Relaxed structures: PtReS4

In PtReS4, every Pt atom was replaced by Pd or Sn. Each began in the structure of PtReS4, and the atoms and the lattice relaxed within its symmetry.

PtReS4 (P2/m), unstable to distortion according to a learned potential, relaxed in LDA (SIESTA):
{"group": "P2/m", "cell": {"a": 4.867, "b": 3.284, "c": 6.276, "beta": 92.15}, "sites": [["Pt", "1f", 0, 0.5, 0.5], ["Re", "1a", 0, 0, 0], ["S", "2m", 0.2615, 0, 0.3228], ["S", "2n", 0.2692, 0.5, 0.8307]]}

PdReS4 (P2/m), unstable to distortion according to a learned potential, relaxed in LDA (SIESTA):
{"group": "P2/m", "cell": {"a": 4.886, "b": 3.236, "c": 6.25, "beta": 93.69}, "sites": [["Pd", "1f", 0, 0.5, 0.5], ["Re", "1a", 0, 0, 0], ["S", "2m", 0.2641, 0, 0.3246], ["S", "2n", 0.2792, 0.5, 0.8431]]}

SnReS4 (P2/m), unstable to distortion according to a learned potential, relaxed in LDA (SIESTA):
{"group": "P2/m", "cell": {"a": 5.158, "b": 3.331, "c": 6.554, "beta": 93.51}, "sites": [["Re", "1a", 0, 0, 0], ["S", "2m", 0.2789, 0, 0.293], ["S", "2n", 0.265, 0.5, 0.8529], ["Sn", "1f", 0, 0.5, 0.5]]}

PdReS4 (P2/m), held on the lattice of PtReS4, relaxed in rev-vdW-DF2 (VASP):
{"group": "P2/m", "cell": {"a": 5.123, "b": 3.335, "c": 6.339, "beta": 92.32}, "sites": [["Pd", "1f", 0, 0.5, 0.5], ["Re", "1a", 0, 0, 0], ["S", "2m", 0.2518, 0, 0.3232], ["S", "2n", 0.2625, 0.5, 0.8374]]}

PdReS4 (P2/m), held on the lattice of PtReS4, relaxed in LDA (SIESTA):
{"group": "P2/m", "cell": {"a": 4.868, "b": 3.285, "c": 6.277, "beta": 92.15}, "sites": [["Pd", "1f", 0, 0.5, 0.5], ["Re", "1a", 0, 0, 0], ["S", "2m", 0.2615, 0, 0.3213], ["S", "2n", 0.2757, 0.5, 0.8381]]}
